Rh4BiP3S4 (P1)

This crystal was built from RhBiS (P213) by replacing 75% of the Bi by P in an ordered pattern, then rearranging the P and Bi atoms into a pattern of space group P1.

Method
HSE06: hybrid DFT (VASP), gave the structure
r2SCAN: meta-GGA DFT (VASP), relaxed for itself

Computing times, on virtual CPUs of a shared Intel Xeon server
Method | k-points | One run
HSE06 (VASP) | 2×2×2 | 23 min on 16 CPUs
r2SCAN (VASP) | 3×3×3 | 5.1 min on 8 CPUs
LAK (VASP) | 3×3×3 | 9 min on 2 CPUs
MS0 (VASP) | 3×3×3 | 5.7 min on 4 CPUs
B3PW91 (VASP) | 2×2×2 | 14 min on 16 CPUs
One run is the wall time to compute the 24-atom cell from scratch, at fixed geometry with those k-points, plus any analysis of its bands, orbitals and charges, which differs between methods. Semilocal runs correct the energies, forces and stresses of HSE06 (VASP) for a coarse k-mesh, and a single run's time leaves them out.

Spin-orbit coupling is left out of the properties listed below, though the crystal holds Bi. The formation energy's elemental references include orthorhombic P and the S8 molecule. The HSE06 k-mesh is coarse, which can put its gap about 0.05 eV off.

Structure
The crystal is triclinic (P1). Its primitive cell in extended XYZ format, in Å:
24
Lattice="5.8224 -0.0096 5.8336 -5.7653 5.7649 -0.0649 0.0609 -5.7696 5.781" pbc="T T T"
S 3.605 -2.26 9.279
S -2.227 3.49 3.466
S -0.504 2.309 6.351
S -0.688 -3.668 6.577
S 0.854 -0.771 7.888
S 0.592 -0.581 2.296
S 2.294 0.622 5.195
S -3.442 0.612 5.149
Rh -0.015 -0.074 0.122
Rh -0.024 0.104 5.773
Rh -2.823 0.025 2.816
Rh 2.782 -0.009 2.848
Rh -2.904 2.905 0.005
Rh -2.702 2.866 5.818
Rh 0.126 2.95 8.485
Rh 0.075 2.829 2.92
P 2.342 -3.546 8.051
P -3.497 2.257 2.186
P 0.736 3.533 5.126
P -0.644 0.671 3.564
P 3.599 -0.668 6.472
P -2.214 -0.628 6.391
Bi 0.727 -2.23 5.109
Bi -0.578 0.64 9.315

Properties
Property | Method and value
Band gap (eV) | HSE06 gives 1.60, r2SCAN gives 1.04
Formation energy (eV/atom) | HSE06 gives −0.781, r2SCAN gives −0.683
Volume per atom (Å³) | HSE06 gives 15.98, r2SCAN gives 16.34

In HSE06 the gap is indirect; the conduction edge is mainly Rh d. The hybrid B3PW91 in the program VASP disagrees on the band gap, giving 2.03 eV.

Stability
At 0 K, the machine-learned potential PET-OMAD-S+D3(BJ) finds no imaginary vibration at the zone centre.